Relaxed structures: Ba2HfO4

One point defect at a time was put into Ba2HfO4: Ba interstitial; Cu interstitial. The perfect cell has 35 atoms. Its lattice was held, and the atoms relaxed.

A neutral Ba interstitial in Ba2HfO4 (I4/mmm), 35-atom cell, relaxed in PBE (VASP):
{"group": "I-4", "cell": {"a": 9.376, "c": 13.625}, "sites": [["Ba", "2c", 0, 0.5, 0.25], ["Ba", "4e", 0, 0, 0.3547], ["Ba", "8g", 0.1072, 0.3034, 0.8511], ["Ba", "8g", 0.133, 0.251, 0.1389], ["Hf", "2a", 0, 0, 0], ["Hf", "8g", 0.0921, 0.3041, 0.4882], ["O", "4e", 0, 0, 0.1542], ["O", "4f", 0, 0.5, 0.0416], ["O", "8g", 0.0853, 0.7925, 0.0048], ["O", "8g", 0.0863, 0.3201, 0.6457], ["O", "8g", 0.1041, 0.7987, 0.4926], ["O", "8g", 0.1179, 0.2654, 0.3412]]}

A neutral Cu interstitial in Ba2HfO4 (I4/mmm), 35-atom cell, spin-polarized, relaxed in PBE (VASP):
36
Lattice="-4.1931 -8.3862 0 8.3862 -4.1931 0 -2.0966 6.2897 6.8126" pbc="T T T"
O -2.112 -8.359 0.029
Hf 0.009 -8.338 0.098
O 2.1 -8.325 0.102
O 2.107 -4.107 0.081
O 4.191 -2.044 0.17
Ba -2.04 -6.173 1.99
Ba 2.084 -6.196 2.001
Ba -2.139 -2.071 1.983
O 4.29 -8.246 2.061
O -0.05 -7.986 2.117
O 4.23 -4.568 2.093
O -0.071 -4.116 2.082
Ba 1.662 -1.911 2.057
Ba 6.761 -1.883 2.077
O -0.037 0.125 2.095
Cu 4.217 -2.7 2.388
O 2.118 -6.227 4.684
O 1.84 -2.037 4.683
Ba 4.23 -0.013 4.692
O -1.864 2.268 4.712
O 2.034 2.262 4.703
Ba -0.039 -4.102 4.82
O -2.066 -2.092 4.765
Ba -0.053 0.064 4.838
Ba 4.218 -4.256 4.873
Ba -4.146 -4.083 4.855
O 2.121 0.064 6.641
Hf 2.053 -6.211 6.747
Hf 2.11 -1.997 6.716
O 4.199 -2.045 6.653
O -2.102 0.081 6.721
O 2.146 -4.114 6.751
Hf 2.099 2.142 6.755
Hf -2.085 2.165 6.763
O 4.182 2.214 6.776
O -2.167 4.278 6.792
